Relaxed structures: WMoO6

The amount of N in WMoO6 was varied, by putting it in place of one O atom (next to 1 W) in cells of 32, 16 and 8 atoms. In each cell the atoms and the lattice relaxed.

N substituting for O (next to 1 W) in WMoO6 (P4mm), 4.17% N, spin-polarized, relaxed in PBE (Quantum ESPRESSO):
{"group": "I4mm", "cell": {"a": 10.677, "c": 8.119}, "sites": [["Mo", "8c", 0.2499, 0.2499, 0.2882], ["N", "2a", 0, 0, 0.9917], ["O", "2a", 0, 0, 0.4998], ["O", "4b", 0, 0.5, 0.498], ["O", "8c", 0.1259, 0.1259, 0.7514], ["O", "8c", 0.126, 0.126, 0.2471], ["O", "8c", 0.2485, 0.2485, 0.4998], ["O", "16e", 0.1253, 0.3746, 0.7505], ["W", "2a", 0, 0, 0.214], ["W", "2a", 0, 0, 0.7186], ["W", "4b", 0, 0.5, 0.2148]]}

N substituting for O (next to 1 W) in WMoO6 (P4mm), 8.33% N, spin-polarized, relaxed in PBE (Quantum ESPRESSO):
{"group": "I4mm", "cell": {"a": 7.566, "c": 8.1}, "sites": [["Mo", "4b", 0, 0.5, 0.0374], ["N", "2a", 0, 0, 0.2425], ["O", "2a", 0, 0, 0.7494], ["O", "4b", 0, 0.5, 0.25], ["O", "8d", 0, 0.2516, 0.0004], ["O", "8d", 0, 0.2518, 0.4991], ["W", "2a", 0, 0, 0.4662], ["W", "2a", 0, 0, 0.9689]]}

N substituting for O (next to 1 W) in WMoO6 (P4mm), 16.7% N, spin-polarized, relaxed in PBE (Quantum ESPRESSO):
8
Lattice="0 0 4.0669 5.3589 0 0 0 5.3589 0" pbc="T T T"
O 1.328 1.328 0
O 4.031 1.328 0
O 1.328 4.031 0
O 4.031 4.031 0
Mo 0 0 0.305
O 0 0 2.036
N 2.679 2.679 1.989
W 2.679 2.679 3.802
